Relaxed structures: Zr2Co3Al

The amount of Pt in Zr2Co3Al was varied, by putting it in place of one Co atom in cells of 36 and 12 atoms. In each cell the atoms and the lattice relaxed.

Zr2Co3Al (P63/mmc), relaxed in optB86b-vdW (VASP):
{"group": "P6_3/mmc", "cell": {"a": 5.07, "c": 7.615}, "sites": [["Al", "2a", 0, 0, 0], ["Co", "6h", 0.1723, 0.3447, 0.75], ["Zr", "4f", "1/3", "2/3", 0.0603]]}

Zr2Co3Al (P63/mmc), relaxed in HISS (our DFT code):
{"group": "P6_3/mmc", "cell": {"a": 5.159, "c": 7.228}, "sites": [["Al", "2a", 0, 0, 0], ["Co", "6h", 0.1707, 0.3414, 0.75], ["Zr", "4f", "1/3", "2/3", 0.0551]]}

Zr2Co3Al (P63/mmc), relaxed in HSE06 (our DFT code):
{"group": "P6_3/mmc", "cell": {"a": 5.131, "c": 7.368}, "sites": [["Al", "2a", 0, 0, 0], ["Co", "6h", 0.1712, 0.3424, 0.75], ["Zr", "4f", "1/3", "2/3", 0.0561]]}

Pt substituting for Co in Zr2Co3Al (P63/mmc), 5.56% Pt, relaxed in r2SCAN (our DFT code):
{"group": "C2", "cell": {"a": 15.254, "b": 8.823, "c": 9.198, "beta": 123.55}, "sites": [["Al", "4c", 0.0831, 0.083, 0.2486], ["Al", "4c", 0.0857, 0.5785, 0.7565], ["Al", "4c", 0.2495, 0.5835, 0.2485], ["Co", "2a", 0, 0.9112, 0], ["Co", "4c", 0.0809, 0.6697, 0.0008], ["Co", "4c", 0.0813, 0.0063, 0.4999], ["Co", "4c", 0.0854, 0.4922, 0.4991], ["Co", "4c", 0.0861, 0.1693, 0.0006], ["Co", "4c", 0.1675, 0.2542, 0.4994], ["Co", "4c", 0.1676, 0.4095, 0.0027], ["Co", "4c", 0.247, 0.1697, 0.9998], ["Co", "4c", 0.2476, 0.4985, 0.4994], ["Pt", "2b", 0, 0.7551, 0.5], ["Zr", "4c", 0.0626, 0.2478, 0.6894], ["Zr", "4c", 0.0629, 0.4168, 0.1893], ["Zr", "4c", 0.1034, 0.7497, 0.3072], ["Zr", "4c", 0.1071, 0.9201, 0.8213], ["Zr", "4c", 0.2321, 0.7515, 0.6914], ["Zr", "4c", 0.2323, 0.9165, 0.1967]]}

Pt substituting for Co in Zr2Co3Al (P63/mmc), 5.56% Pt, relaxed in PBEsol (our DFT code):
{"group": "C2", "cell": {"a": 15.136, "b": 8.755, "c": 9.161, "beta": 123.42}, "sites": [["Al", "4c", 0.0831, 0.0831, 0.2484], ["Al", "4c", 0.0857, 0.5784, 0.7565], ["Al", "4c", 0.2494, 0.5836, 0.2485], ["Co", "2a", 0, 0.9106, 0], ["Co", "4c", 0.0806, 0.67, 0.001], ["Co", "4c", 0.0814, 0.0064, 0.4999], ["Co", "4c", 0.0859, 0.4921, 0.4993], ["Co", "4c", 0.0863, 0.1696, 0.0004], ["Co", "4c", 0.1675, 0.2547, 0.4995], ["Co", "4c", 0.1676, 0.4091, 0.0027], ["Co", "4c", 0.2467, 0.17, 0.9995], ["Co", "4c", 0.2474, 0.498, 0.4995], ["Pt", "2b", 0, 0.7552, 0.5], ["Zr", "4c", 0.0623, 0.2479, 0.6883], ["Zr", "4c", 0.0624, 0.4168, 0.1881], ["Zr", "4c", 0.1041, 0.7498, 0.3088], ["Zr", "4c", 0.1068, 0.9197, 0.8207], ["Zr", "4c", 0.2315, 0.9166, 0.1942], ["Zr", "4c", 0.2318, 0.7514, 0.6904]]}

Pt substituting for Co in Zr2Co3Al (P63/mmc), 5.56% Pt, relaxed in HISS (our DFT code):
{"group": "C2", "cell": {"a": 15.486, "b": 8.959, "c": 8.949, "beta": 125.25}, "sites": [["Al", "4c", 0.0833, 0.0812, 0.2498], ["Al", "4c", 0.0873, 0.5788, 0.7595], ["Al", "4c", 0.2486, 0.084, 0.7493], ["Co", "2a", 0, 0.9125, 0], ["Co", "4c", 0.0796, 0.0068, 0.4992], ["Co", "4c", 0.0821, 0.6681, 0.0028], ["Co", "4c", 0.0829, 0.4953, 0.4968], ["Co", "4c", 0.0851, 0.169, 0.0011], ["Co", "4c", 0.1658, 0.2541, 0.4965], ["Co", "4c", 0.168, 0.4115, 0.0045], ["Co", "4c", 0.247, 0.1687, 0.9984], ["Co", "4c", 0.2472, 0.4991, 0.4972], ["Pt", "2b", 0, 0.7561, 0.5], ["Zr", "4c", 0.0627, 0.2452, 0.6942], ["Zr", "4c", 0.0641, 0.4164, 0.1925], ["Zr", "4c", 0.0999, 0.7488, 0.3017], ["Zr", "4c", 0.1103, 0.9195, 0.8313], ["Zr", "4c", 0.2332, 0.7537, 0.6964], ["Zr", "4c", 0.2381, 0.9158, 0.2137]]}

Pt substituting for Co in Zr2Co3Al (P63/mmc), 5.56% Pt, relaxed in HSE06 (our DFT code):
{"group": "C2", "cell": {"a": 15.416, "b": 8.916, "c": 9.034, "beta": 124.66}, "sites": [["Al", "4c", 0.0833, 0.0818, 0.2494], ["Al", "4c", 0.0867, 0.5785, 0.7582], ["Al", "4c", 0.2491, 0.0838, 0.7497], ["Co", "2a", 0, 0.912, 0], ["Co", "4c", 0.08, 0.0064, 0.4993], ["Co", "4c", 0.0818, 0.6683, 0.002], ["Co", "4c", 0.0837, 0.4945, 0.4975], ["Co", "4c", 0.0853, 0.1691, 0.0007], ["Co", "4c", 0.1663, 0.2541, 0.4974], ["Co", "4c", 0.1679, 0.4108, 0.0044], ["Co", "4c", 0.2471, 0.1689, 0.9989], ["Co", "4c", 0.2474, 0.4987, 0.4981], ["Pt", "2b", 0, 0.7562, 0.5], ["Zr", "4c", 0.0627, 0.2453, 0.6933], ["Zr", "4c", 0.0642, 0.4166, 0.1925], ["Zr", "4c", 0.1002, 0.7492, 0.3023], ["Zr", "4c", 0.1101, 0.92, 0.8303], ["Zr", "4c", 0.2328, 0.7537, 0.6953], ["Zr", "4c", 0.2373, 0.9161, 0.2112]]}

Pt substituting for Co in Zr2Co3Al (P63/mmc), 16.7% Pt, relaxed in r2SCAN (our DFT code):
12
Lattice="5.1058 0 0 -2.5529 4.4556 0 0 0 7.7369" pbc="T T T"
Zr 0 2.981 0.429
Co 1.302 0.734 1.934
Co 3.803 0.734 1.934
Pt 2.553 2.933 1.934
Zr 0 2.981 3.44
Al 0 0.042 3.93
Zr 2.553 1.449 4.37
Co 0 1.562 5.803
Co -1.235 3.686 5.803
Co 1.235 3.686 5.803
Zr 2.553 1.449 7.235
Al 0 0.042 7.676

Pt substituting for Co in Zr2Co3Al (P63/mmc), 16.7% Pt, relaxed in PBEsol (our DFT code):
12
Lattice="5.0666 0 0 -2.5333 4.4216 0 0 0 7.7176" pbc="T T T"
Zr 0 2.958 0.439
Co 1.293 0.728 1.929
Co 3.773 0.728 1.929
Pt 2.533 2.909 1.929
Zr 0 2.958 3.42
Al 0 0.041 3.922
Zr 2.533 1.443 4.363
Co 0 1.555 5.788
Co -1.22 3.653 5.788
Co 1.22 3.653 5.788
Zr 2.533 1.443 7.213
Al 0 0.041 7.654

Pt substituting for Co in Zr2Co3Al (P63/mmc), 16.7% Pt, relaxed in optB86b-vdW (VASP):
12
Lattice="5.0986 0 0 -2.5493 4.4516 0 0 0 7.7402" pbc="T T T"
Zr 0 2.978 0.433
Co 1.302 0.733 1.935
Co 3.796 0.733 1.935
Pt 2.549 2.929 1.935
Zr 0 2.978 3.437
Al 0 0.043 3.934
Zr 2.549 1.45 4.372
Co 0 1.566 5.805
Co -1.229 3.678 5.805
Co 1.229 3.678 5.805
Zr 2.549 1.45 7.238
Al 0 0.043 7.676

Pt substituting for Co in Zr2Co3Al (P63/mmc), 16.7% Pt, relaxed in HISS (our DFT code):
12
Lattice="5.1629 0 0 -2.5815 4.5131 0 0 0 7.43" pbc="T T T"
Zr 0 3.034 0.379
Co 1.327 0.723 1.857
Co 3.836 0.723 1.857
Pt 2.581 2.96 1.857
Zr 0 3.034 3.336
Al 0 0.051 3.774
Zr 2.581 1.475 4.2
Co 0 1.559 5.572
Co -1.261 3.74 5.572
Co 1.261 3.74 5.572
Zr 2.581 1.475 6.945
Al 0 0.051 7.371

Pt substituting for Co in Zr2Co3Al (P63/mmc), 16.7% Pt, relaxed in HSE06 (our DFT code):
12
Lattice="5.146 0 0 -2.573 4.4943 0 0 0 7.531" pbc="T T T"
Zr 0 3.015 0.393
Co 1.32 0.73 1.883
Co 3.826 0.73 1.883
Pt 2.573 2.951 1.883
Zr 0 3.015 3.372
Al 0 0.049 3.823
Zr 2.573 1.459 4.255
Co 0 1.562 5.648
Co -1.253 3.726 5.648
Co 1.253 3.726 5.648
Zr 2.573 1.459 7.042
Al 0 0.049 7.473
